CaHgF2I2 (R-3m)

This crystal was modelled from CdHgF2I2 (R-3m; itself made from CdF2 by substitution) by replacing Cd by Ca.

Method
PBEsol: plane-wave DFT (Quantum ESPRESSO), gave the structure
PET-MAD-S 1.6+D3(BJ): machine-learned potential, relaxed for itself

Computing times, on virtual CPUs of a shared server
Method | k-points | One run
PBEsol (Quantum ESPRESSO) | 7×7×7 | 2.8 min on 2 CPUs
PET-MAD-S 1.6+D3(BJ) | n/a | under 1 s on 1 CPU
One run is the wall time to compute the 6-atom cell from scratch, at fixed geometry with those k-points, plus any analysis of its bands, orbitals and charges, which differs between methods.

Spin-orbit coupling is left out of the properties listed below, though the crystal holds Hg and I. The formation energy's elemental references include the I2 molecule.

Properties
Property | Method and value
Band gap (eV) | PBEsol gives 0.64
Formation energy (eV/atom) | PBEsol gives −2.023, PET-MAD-S 1.6+D3(BJ) gives −2.223
Volume per atom (Å³) | PBEsol gives 25.00, PET-MAD-S 1.6+D3(BJ) gives 24.43
Bulk modulus (GPa) | PET-MAD-S 1.6+D3(BJ) gives 28

In PBEsol the gap is indirect; the valence edge is mainly I p; the conduction edge is mainly Hg s and I p.

Stability
At 0 K, PET-MAD-S 1.6+D3(BJ) finds no imaginary vibration in a supercell of 24 atoms.

Structure
The crystal is trigonal (R-3m). Its primitive cell in extended XYZ format, in Å:
6
Lattice="-1.9519 3.3808 0 1.9519 3.3808 0 -1.9519 -1.1269 -11.3658" pbc="T T T"
F 0 2.254 -6.457
F -1.952 3.381 -4.908
Ca -1.952 1.127 -5.683
I -1.952 1.127 -9.472
I 0 4.508 -1.894
Hg 0 0 0

Ca has 6 F at 2.38 Å; Hg has 6 I at 2.94 Å.